Relaxed structures: CrNiAs

In CrNiAs, every Ni atom was replaced by Fe, Co, Cu or Pt. Each began in the structure of CrNiAs, and the atoms and the lattice relaxed within its symmetry.

CrFeAs (P-62m), spin-polarized, not the ground state, relaxed in PBE:
{"group": "P-62m", "cell": {"a": 6.058, "c": 3.67}, "sites": [["As", "1b", 0, 0, 0.5], ["As", "2c", "1/3", "2/3", 0], ["Cr", "3g", 0, 0.5868, 0.5], ["Fe", "3f", 0, 0.2459, 0]]}

CrCoAs (P-62m), spin-polarized, not the ground state, relaxed in PBE:
{"group": "P-62m", "cell": {"a": 6.065, "c": 3.662}, "sites": [["As", "1b", 0, 0, 0.5], ["As", "2c", "1/3", "2/3", 0], ["Co", "3f", 0, 0.2472, 0], ["Cr", "3g", 0, 0.5829, 0.5]]}

CrPtAs (P-62m), held on the lattice of CrNiAs, spin-polarized, relaxed in PBE:
{"group": "P-62m", "cell": {"a": 6.215, "c": 3.624}, "sites": [["As", "1b", 0, 0, 0.5], ["As", "2c", "1/3", "2/3", 0], ["Cr", "3g", 0, 0.5976, 0.5], ["Pt", "3f", 0, 0.2644, 0]]}
